Relaxed structures: Y6AlTe2

Films of Y6AlTe2 with (10-10) faces were cut to different thicknesses. Each has the bulk's composition, and bare surfaces. Indices refer to the conventional cell of the ordered crystal (P-62m). The in-plane lattice was held at the bulk's, and all atoms relaxed.

Y6AlTe2 (P-62m), relaxed in PBEsol:
{"group": "P-62m", "cell": {"a": 8.2, "c": 4.168}, "sites": [["Al", "1a", 0, 0, 0], ["Te", "2d", "1/3", "2/3", 0.5], ["Y", "3f", 0, 0.4067, 0], ["Y", "3g", 0, 0.7534, 0.5]]}

The (10-10) surface of Y6AlTe2 (P-62m), 7.1 Å film, relaxed in r2SCAN:
9
Lattice="8.2961 0 0 0 4.2667 0 0 0 18.7809" pbc="T T F"
Y 6.03 0 6.808
Te 0.06 2.133 7.124
Y 3.133 2.133 7.446
Y 0.71 0 9.39
Al 3.844 0 9.39
Y 6.038 2.133 9.39
Y 3.133 2.133 11.334
Te 0.06 2.133 11.657
Y 6.03 0 11.973

The (10-10) surface of Y6AlTe2 (P-62m), 7.1 Å film, relaxed in PBEsol:
9
Lattice="8.2005 0 0 0 4.1675 0 0 0 18.7809" pbc="T T F"
Y 5.95 0 6.802
Te 0.051 2.084 7.144
Y 3.088 2.084 7.454
Y 0.709 0 9.39
Al 3.825 0 9.39
Y 5.989 2.084 9.39
Y 3.088 2.084 11.327
Te 0.051 2.084 11.637
Y 5.95 0 11.979

The (10-10) surface of Y6AlTe2 (P-62m), 14.2 Å film, relaxed in r2SCAN:
18
Lattice="8.2961 0 0 0 4.2667 0 0 0 25.8858" pbc="T T F"
Y 6.082 0 6.804
Te 0.079 2.133 7.134
Y 3.143 2.133 7.396
Al 4.001 0 9.245
Y 0.777 0 9.431
Y 6.098 2.133 9.407
Y 3.115 2.133 11.095
Te 8.267 2.133 11.761
Y 5.771 0 12.238
Y 1.623 0 13.648
Te 4.119 2.133 14.124
Y 7.263 2.133 14.791
Y 4.925 0 16.454
Y 1.95 2.133 16.479
Al 8.149 0 16.641
Y 7.291 2.133 18.49
Te 4.227 2.133 18.751
Y 1.934 0 19.082

The (10-10) surface of Y6AlTe2 (P-62m), 14.2 Å film, relaxed in PBEsol:
18
Lattice="8.2005 0 0 0 4.1675 0 0 0 25.8858" pbc="T T F"
Y 5.987 0 6.844
Te 0.067 2.084 7.189
Y 3.094 2.084 7.428
Al 3.958 0 9.277
Y 6.051 2.084 9.448
Y 0.757 0 9.453
Y 3.075 2.084 11.132
Te 8.18 2.084 11.772
Y 5.732 0 12.274
Y 1.632 0 13.612
Te 4.08 2.084 14.113
Y 7.176 2.084 14.753
Y 4.857 0 16.433
Y 1.95 2.084 16.438
Al 8.058 0 16.609
Y 7.195 2.084 18.458
Te 4.168 2.084 18.697
Y 1.887 0 19.042

The (10-10) surface of Y6AlTe2 (P-62m), 21.3 Å film, relaxed in r2SCAN:
27
Lattice="8.2961 0 0 0 4.2667 0 0 0 32.9906" pbc="T T F"
Y 6.094 0 6.771
Te 0.092 2.133 7.099
Y 3.156 2.133 7.341
Al 4.001 0 9.194
Y 0.791 0 9.392
Y 6.104 2.133 9.371
Y 3.134 2.133 11.054
Te 8.287 2.133 11.718
Y 5.771 0 12.206
Y 1.66 0 13.605
Te 4.117 2.133 14.094
Y 7.259 2.133 14.75
Y 4.928 0 16.495
Al 8.279 0 16.495
Y 2.002 2.133 16.495
Y 7.259 2.133 18.24
Te 4.117 2.133 18.896
Y 1.66 0 19.386
Y 5.771 0 20.784
Te 8.287 2.133 21.272
Y 3.134 2.133 21.936
Y 0.791 0 23.599
Y 6.104 2.133 23.62
Al 4.001 0 23.797
Y 3.156 2.133 25.649
Te 0.092 2.133 25.892
Y 6.094 0 26.219

The (10-10) surface of Y6AlTe2 (P-62m), 21.3 Å film, relaxed in PBEsol:
27
Lattice="8.2005 0 0 0 4.1675 0 0 0 32.9906" pbc="T T F"
Y 5.994 0 6.85
Te 0.076 2.084 7.19
Y 3.101 2.084 7.417
Al 3.958 0 9.267
Y 0.767 0 9.452
Y 6.054 2.084 9.452
Y 3.092 2.084 11.129
Te 8.197 2.084 11.77
Y 5.738 0 12.282
Y 1.656 0 13.613
Te 4.077 2.084 14.119
Y 7.17 2.084 14.749
Y 4.845 0 16.495
Al 8.192 0 16.495
Y 2.011 2.084 16.495
Y 7.17 2.084 18.242
Te 4.077 2.084 18.871
Y 1.656 0 19.378
Y 5.738 0 20.708
Te 8.197 2.084 21.221
Y 3.092 2.084 21.861
Y 0.767 0 23.538
Y 6.054 2.084 23.539
Al 3.958 0 23.724
Y 3.101 2.084 25.573
Te 0.076 2.084 25.801
Y 5.994 0 26.14
